Relaxed structures: ScCu9In2

One point defect at a time was put into ScCu9In2: Cu vacancy (site 1 of 3); Cu-on-In antisite. The perfect cell has 36 atoms. Its lattice was held, and the atoms relaxed.

ScCu9In2 (C2/m), relaxed in r2SCAN+D3(BJ):
{"group": "C2/m", "cell": {"a": 8.472, "b": 4.891, "c": 8.455, "beta": 109.5}, "sites": [["Cu", "2d", 0, 0.5, 0.5], ["Cu", "4i", 0.0844, 0.5, 0.2491], ["Cu", "4i", 0.1667, 0.5, 0.9989], ["Cu", "8j", 0.1677, 0.2479, 0.7503], ["In", "4i", 0.1397, 0, 0.4195], ["Sc", "2a", 0, 0, 0]]}

A neutral Cu vacancy (site 1 of 3) in ScCu9In2 (C2/m), 36-atom cell, relaxed in r2SCAN:
{"group": "C2/m", "cell": {"a": 8.534, "b": 14.779, "c": 8.524, "beta": 109.48}, "sites": [["Cu", "4h", 0, 0.1659, 0.5], ["Cu", "4i", 0.0836, 0.5, 0.251], ["Cu", "4i", 0.168, 0.5, 0.9962], ["Cu", "8j", 0.0848, 0.1657, 0.2496], ["Cu", "8j", 0.1649, 0.4168, 0.7456], ["Cu", "8j", 0.1662, 0.1674, 0.9989], ["Cu", "8j", 0.1672, 0.251, 0.7493], ["Cu", "8j", 0.1693, 0.0826, 0.7514], ["In", "4i", 0.1422, 0, 0.4203], ["In", "8j", 0.1383, 0.3344, 0.4194], ["Sc", "2a", 0, 0, 0], ["Sc", "4g", 0, 0.3342, 0]]}

A neutral Cu vacancy (site 1 of 3) in ScCu9In2 (C2/m), 36-atom cell, relaxed in PBEsol:
{"group": "C2/m", "cell": {"a": 8.489, "b": 14.7, "c": 8.494, "beta": 109.44}, "sites": [["Cu", "4h", 0, 0.1658, 0.5], ["Cu", "4i", 0.0839, 0.5, 0.252], ["Cu", "4i", 0.1675, 0.5, 0.996], ["Cu", "8j", 0.0846, 0.1657, 0.2495], ["Cu", "8j", 0.1645, 0.4168, 0.7445], ["Cu", "8j", 0.1667, 0.1672, 0.9994], ["Cu", "8j", 0.1672, 0.2509, 0.7493], ["Cu", "8j", 0.1693, 0.0826, 0.7515], ["In", "4i", 0.1422, 0, 0.4201], ["In", "8j", 0.1382, 0.3344, 0.4191], ["Sc", "2a", 0, 0, 0], ["Sc", "4g", 0, 0.334, 0]]}

A neutral Cu vacancy (site 1 of 3) in ScCu9In2 (C2/m), 36-atom cell, relaxed in r2SCAN+D3(BJ):
{"group": "C2/m", "cell": {"a": 8.472, "b": 14.672, "c": 8.455, "beta": 109.5}, "sites": [["Cu", "4h", 0, 0.1659, 0.5], ["Cu", "4i", 0.0842, 0.5, 0.2531], ["Cu", "4i", 0.1671, 0.5, 0.9956], ["Cu", "8j", 0.0849, 0.1656, 0.2497], ["Cu", "8j", 0.1641, 0.4168, 0.7436], ["Cu", "8j", 0.1667, 0.1671, 0.9991], ["Cu", "8j", 0.1672, 0.251, 0.7491], ["Cu", "8j", 0.1694, 0.0825, 0.7512], ["In", "4i", 0.1424, 0, 0.4211], ["In", "8j", 0.1386, 0.3343, 0.4201], ["Sc", "2a", 0, 0, 0], ["Sc", "4g", 0, 0.3338, 0]]}

A neutral Cu-on-In antisite in ScCu9In2 (C2/m), 36-atom cell, relaxed in r2SCAN:
36
Lattice="7.3906 -4.267 0.0008 7.3901 4.266 0.0004 -2.4628 1.4219 8.0359" pbc="T T T"
Cu 4.96 -2.864 0.002
Cu 9.857 -2.816 0.003
Cu 2.457 -1.418 0.027
Cu 7.387 -1.425 0.004
Cu 12.317 -1.419 0.005
Cu 7.366 1.405 0.002
Sc 0.011 -0.006 0.174
Cu 6.17 -2.173 2.023
Cu 8.613 -2.168 2.019
Cu 3.705 -2.139 2.006
Cu 2.426 0.016 2.017
Cu 7.389 0.004 2.019
Cu 12.357 0.009 2.024
Cu 3.69 2.132 2.018
Cu 6.183 2.157 2.019
Cu 8.589 2.157 2.017
Cu -0.003 0.002 3.222
In 4.924 -0.005 3.374
In 9.856 0.005 3.375
Cu 7.39 -1.466 4.026
Cu 2.426 -1.401 4.018
Cu 4.964 2.866 4.025
In 5.04 -2.91 4.627
In 2.351 1.356 4.603
In 7.391 1.552 4.603
Cu 3.718 -0.724 6.012
Cu 6.159 -0.686 6.019
Cu 8.624 -0.687 6.017
Cu 4.906 1.408 6.017
Cu 9.876 1.408 6.012
Cu 3.673 3.542 6.019
Cu 1.228 -0.709 6.075
Cu 0.001 1.415 6.07
Cu 6.166 3.558 6.07
Sc 2.453 1.414 8.008
Sc 7.392 1.434 8.008

A neutral Cu-on-In antisite in ScCu9In2 (C2/m), 36-atom cell, relaxed in PBEsol:
36
Lattice="7.3515 -4.2444 0.0013 7.3507 4.2429 0.0006 -2.4495 1.4142 8.0094" pbc="T T T"
Cu 4.932 -2.848 0.002
Cu 9.805 -2.803 0.003
Cu 2.443 -1.411 0.024
Cu 7.347 -1.417 0.002
Cu 12.252 -1.411 0.003
Cu 7.329 1.398 0.002
Sc 0.01 -0.006 0.179
Cu 6.137 -2.161 2.017
Cu 8.567 -2.156 2.012
Cu 3.685 -2.127 1.999
Cu 2.413 0.016 2.011
Cu 7.349 0.004 2.012
Cu 12.291 0.008 2.018
Cu 3.67 2.121 2.012
Cu 6.15 2.146 2.011
Cu 8.543 2.146 2.011
Cu -0.004 0.002 3.237
In 4.898 -0.005 3.36
In 9.804 0.004 3.361
Cu 7.351 -1.459 4.01
Cu 2.413 -1.393 4.003
Cu 4.938 2.851 4.01
In 5.013 -2.894 4.616
In 2.34 1.349 4.59
In 7.352 1.542 4.59
Cu 3.7 -0.722 5.989
Cu 6.128 -0.681 5.998
Cu 8.578 -0.682 5.995
Cu 0.003 1.407 6.045
Cu 4.879 1.4 5.994
Cu 9.826 1.399 5.99
Cu 3.653 3.521 5.997
Cu 6.134 3.537 6.045
Cu 1.222 -0.706 6.051
Sc 2.441 1.406 7.989
Sc 7.353 1.426 7.99

A neutral Cu-on-In antisite in ScCu9In2 (C2/m), 36-atom cell, relaxed in r2SCAN+D3(BJ):
36
Lattice="7.3368 -4.2359 0.0005 7.3364 4.2353 0.0003 -2.4451 1.4117 7.9702" pbc="T T T"
Cu 2.438 -1.408 0.025
Cu 7.332 -1.414 0.006
Cu 12.227 -1.407 0.006
Sc 0.009 -0.005 0.162
Cu 6.124 -2.157 2.009
Cu 8.551 -2.153 2.004
Cu 3.679 -2.124 1.991
Cu 2.408 0.016 2.002
Cu 7.335 0.007 2.003
Cu 12.267 0.01 2.01
Cu 3.661 2.115 2.003
Cu 6.14 2.142 2.004
Cu 8.526 2.141 2.003
Cu -0.004 0.002 3.251
In 4.888 -0.004 3.348
In 9.784 0.005 3.348
Cu 7.337 -1.451 3.991
Cu 2.41 -1.392 3.983
Cu 4.925 2.843 3.99
In 4.995 -2.884 4.585
In 2.343 1.351 4.566
In 7.338 1.53 4.566
Cu 1.217 -0.702 6.015
Cu 3.693 -0.719 5.959
Cu 6.113 -0.681 5.967
Cu 8.562 -0.681 5.965
Cu 0.001 1.402 6.008
Cu 4.87 1.396 5.964
Cu 9.806 1.397 5.959
Cu 3.646 3.518 5.967
Cu 6.123 3.533 6.009
Sc 2.436 1.405 7.943
Sc 7.338 1.423 7.943
Cu 2.476 -1.43 7.97
Cu 7.339 -1.388 7.969
Cu 4.872 2.809 7.969
